Relaxed structures: ZnGePAs

In ZnGePAs, one P atom in 8 was replaced by S, Se or Te. All runs used one cell of 32 atoms, in which the atoms and the lattice relaxed.

ZnGePAs (Cc), relaxed in r2SCAN:
{"group": "Cc", "cell": {"a": 7.87, "b": 7.863, "c": 6.719, "beta": 125.51}, "sites": [["As", "4a", 0.3655, 0.3755, 0.7502], ["Ge", "4a", 0.4861, 0.1202, 0], ["P", "4a", 0.3679, 0.1217, 0.2496], ["Zn", "4a", 0.4996, 0.3654, 0.5002]]}

S substituting for P in ZnGePAs (Cc), 1 in 8, relaxed in r2SCAN:
32
Lattice="7.8814 0.0072 -0.0242 -3.9233 7.876 5.5035 -3.9378 -7.9032 5.5323" pbc="T T T"
As 0.069 -0.986 1.355
S 3.975 -0.948 1.353
Zn -1.918 -1.073 2.784
Ge 2.022 -1 2.826
Zn 1.977 2.863 2.754
Ge -1.848 3.009 2.752
P -1.932 -2.993 4.14
As -1.912 0.987 4.119
P 2.016 0.953 4.134
P -1.899 4.919 4.138
As 2.07 4.92 4.102
As 2.02 -3.021 4.175
Ge 0.18 -6.886 5.458
Zn -3.895 -6.831 5.528
Ge -3.83 -3.014 5.537
Zn -0.018 -2.891 5.524
Ge 0.104 0.945 5.508
Zn 3.945 1.048 5.492
Ge -3.812 4.867 5.511
Zn 0.055 4.952 5.465
P -3.874 -4.921 6.911
As 0.068 -4.926 6.904
As -3.857 -0.997 6.895
P 0.068 -0.976 6.876
P -3.878 2.963 6.889
As 0.066 2.972 6.885
Zn -5.891 -1.077 8.27
Ge -1.831 -0.97 8.251
Zn -1.958 2.867 8.255
Ge -5.79 2.98 8.263
P -1.835 0.946 9.605
As -5.796 0.964 9.64

S substituting for P in ZnGePAs (Cc), 1 in 8, relaxed in PBEsol:
32
Lattice="7.8613 0.0035 -0.0164 -3.9116 7.8557 5.4904 -3.9186 -7.8721 5.5089" pbc="T T T"
As 0.059 -0.967 1.343
S 3.968 -0.941 1.363
Zn 1.969 2.858 2.748
Ge -1.83 3.002 2.748
Zn -1.914 -1.068 2.77
Ge 2.009 -0.987 2.815
P -1.908 -2.974 4.117
As -1.912 0.974 4.107
P 2.033 0.964 4.123
P -1.878 4.914 4.128
As 2.055 4.895 4.104
As 2.022 -3.017 4.151
Ge 0.17 -6.855 5.444
Zn -3.883 -6.793 5.51
Ge -3.805 -2.993 5.514
Zn -0.01 -2.87 5.494
Ge 0.11 0.94 5.488
Zn 3.943 1.05 5.483
Ge -3.794 4.853 5.494
Zn 0.051 4.949 5.466
P -3.842 -4.904 6.882
As 0.074 -4.889 6.888
As -3.849 -0.973 6.872
P 0.085 -0.977 6.86
P -3.85 2.946 6.868
As 0.067 2.964 6.873
Zn 1.994 -1.073 8.223
Ge -1.822 -0.964 8.229
Zn -1.952 2.849 8.235
Ge -5.76 2.971 8.239
As -5.793 0.949 9.61
P -1.82 0.948 9.595

Se substituting for P in ZnGePAs (Cc), 1 in 8, relaxed in r2SCAN:
32
Lattice="7.9085 0.0066 -0.0211 -3.9353 7.9025 5.5256 -3.9485 -7.9258 5.5496" pbc="T T T"
As 0.068 -0.98 1.354
Se 4.008 -0.962 1.365
Zn 1.976 2.868 2.756
Ge -1.854 3.004 2.756
Zn -1.839 -1.077 2.866
Ge 1.975 -0.989 2.871
P -1.915 4.923 4.13
As 2.095 4.934 4.101
P -1.923 -3.017 4.173
As 2.022 -3.025 4.195
As -1.911 0.997 4.158
P 2.014 0.969 4.167
Ge 0.167 -6.851 5.432
Zn 0.052 4.885 5.413
Zn -3.912 -6.84 5.545
Ge 0.103 0.95 5.548
Zn 3.958 1.052 5.521
Ge -3.819 4.881 5.531
Ge -3.84 -3.016 5.557
Zn -0.011 -2.9 5.564
P -3.888 -4.934 6.929
As 0.069 -4.94 6.934
As -3.871 -0.994 6.92
P 0.069 -0.974 6.912
P -3.887 2.973 6.91
As 0.076 2.974 6.916
Zn -5.905 -1.08 8.298
Ge -1.843 -0.964 8.281
Zn -1.962 2.892 8.277
Ge -5.8 3 8.289
P -1.839 0.966 9.636
As -5.829 0.977 9.658

Se substituting for P in ZnGePAs (Cc), 1 in 8, relaxed in PBEsol:
32
Lattice="7.8825 0.0061 -0.0192 -3.9215 7.8762 5.5099 -3.9338 -7.8972 5.5314" pbc="T T T"
As 0.059 -0.964 1.346
Se 3.999 -0.961 1.363
Zn 1.967 2.854 2.749
Ge -1.844 2.995 2.75
Zn -1.839 -1.076 2.852
Ge 1.968 -0.985 2.862
As -1.913 0.983 4.146
P -1.897 4.914 4.12
As 2.082 4.905 4.092
P -1.907 -3 4.16
As 2.009 -3.027 4.182
P 2.021 0.975 4.155
Ge 0.166 -6.823 5.415
Zn 0.052 4.88 5.405
Zn -3.897 -6.808 5.527
Ge -3.824 -3.003 5.54
Zn -0.012 -2.883 5.543
Ge 0.106 0.947 5.529
Zn 3.946 1.053 5.505
Ge -3.802 4.864 5.515
P -3.864 -4.921 6.908
As 0.062 -4.907 6.915
As -3.866 -0.976 6.9
P 0.08 -0.976 6.891
P -3.863 2.955 6.891
As 0.069 2.971 6.898
Zn 1.997 -1.076 8.252
Ge -1.834 -0.961 8.256
Zn -1.957 2.875 8.254
Ge -5.776 2.988 8.265
As -5.819 0.959 9.628
P -1.82 0.968 9.611

Te substituting for P in ZnGePAs (Cc), 1 in 8, relaxed in r2SCAN:
32
Lattice="7.9493 0.0005 -0.0122 -3.9554 7.9365 5.5482 -3.9565 -7.9476 5.5635" pbc="T T T"
As 0.057 -0.972 1.365
Te 4.075 -1.008 1.37
Zn 1.979 2.862 2.759
Ge -1.874 2.995 2.752
Ge 1.925 -0.975 2.931
Zn -1.749 -1.082 2.981
P -1.946 4.92 4.117
As 2.134 4.942 4.092
P -1.914 -3.048 4.226
As 2.031 -3.032 4.229
As -1.902 1.015 4.209
P 2.015 0.988 4.214
Zn 0.05 4.794 5.323
Ge 0.166 -6.794 5.383
Zn -3.93 -6.848 5.551
Ge -3.856 -3.018 5.583
Zn 0.004 -2.908 5.617
Ge 0.112 0.964 5.602
Zn 3.98 1.056 5.555
Ge -3.836 4.903 5.555
P -3.901 -4.952 6.95
As -3.887 -0.987 6.95
P 0.079 -0.969 6.949
P -3.897 2.991 6.935
As 0.085 2.993 6.941
As 0.072 -4.949 6.962
Zn -5.927 -1.076 8.324
Ge -1.847 -0.951 8.308
Zn -1.96 2.933 8.295
Ge -5.826 3.035 8.306
As -5.866 1.006 9.666
P -1.835 0.999 9.652

Te substituting for P in ZnGePAs (Cc), 1 in 8, relaxed in PBEsol:
32
Lattice="7.9169 0.0062 -0.0195 -3.9386 7.9091 5.5369 -3.9511 -7.9298 5.5577" pbc="T T T"
As 0.051 -0.962 1.357
Te 4.055 -0.999 1.361
Zn 1.967 2.847 2.75
Ge -1.866 2.984 2.751
Ge 1.914 -0.976 2.93
Zn -1.747 -1.085 2.969
P -1.927 4.914 4.108
As 2.121 4.917 4.076
P -1.904 -3.035 4.217
As 2.003 -3.041 4.222
As -1.912 0.998 4.2
P 2.012 0.995 4.202
Zn 0.053 4.788 5.316
Ge 0.16 -6.772 5.369
Zn -3.921 -6.83 5.549
Zn 3.957 1.057 5.54
Ge -3.816 4.884 5.544
Ge -3.846 -3.014 5.574
Zn -0.007 -2.897 5.608
Ge 0.106 0.958 5.588
P -3.891 -4.945 6.94
As -3.887 -0.979 6.936
P 0.08 -0.974 6.934
P -3.88 2.971 6.922
As 0.074 2.99 6.926
As 0.051 -4.926 6.951
Zn -5.91 -1.086 8.311
Ge -1.844 -0.954 8.292
Zn -1.958 2.915 8.277
Ge -5.804 3.016 8.296
As -5.862 0.979 9.648
P -1.82 0.999 9.631
